Crystal record: MgPdGa6 (P4/mmm)

MgPdGa6 was derived from LaPdGa6 (P4/mmm) by replacing La by Ce, then replacing Ce by Mg.

Method
The geometry is from PBE (VASP, 520 eV cutoff) under symmetry constraints. Values from the machine-learned potential MACE-MPA-0 and MS2 (GPAW) follow a separate relaxation.

Computing times, on virtual CPUs of a shared server
Method | k-points | One run
PBE (VASP) | 8×8×5 | not given
MS2 (GPAW) | 8×8×5 | 3.2 min on 8 CPUs
MACE-MPA-0 | n/a | under 1 s on 1 CPU
One run is the wall time to compute the 8-atom cell from scratch, at fixed geometry with those k-points, plus any analysis of its bands, orbitals and charges, which differs between methods.

The cell's proportions changed by 25% as it relaxed. The density of states is a broadened average over interpolated bands, and can be 20% or more from the value at the Fermi level itself.

Structure
The crystal is tetragonal (P4/mmm). Its primitive cell in extended XYZ format, in Å:
8
Lattice="0 -2.8671 2.8671 0 2.8671 2.8671 -9.2228 0 0" pbc="T T T"
Ga -6.255 -1.434 1.434
Ga -6.255 1.434 1.434
Ga -1.242 0 2.867
Ga -7.981 0 2.867
Ga -2.968 1.434 1.434
Ga -2.968 -1.434 1.434
Pd -4.611 0 0
Mg 0 0 0

Properties
Formation energy (eV/atom): PBE gives −0.194, MACE-MPA-0 gives −0.209
Volume per atom (Å³): PBE gives 18.95, MACE-MPA-0 gives 18.96, MS2 gives 17.97
Bulk modulus (GPa): MACE-MPA-0 gives 56
Density of states at E_F (states/eV per atom): PBE gives 0.31, MS2 gives 0.26

It has no band gap in PBE, and the states at the Fermi level are mainly Ga p and Ga s.

Stability
At 0 K, MACE-MPA-0 finds no imaginary vibration in a supercell of 32 atoms.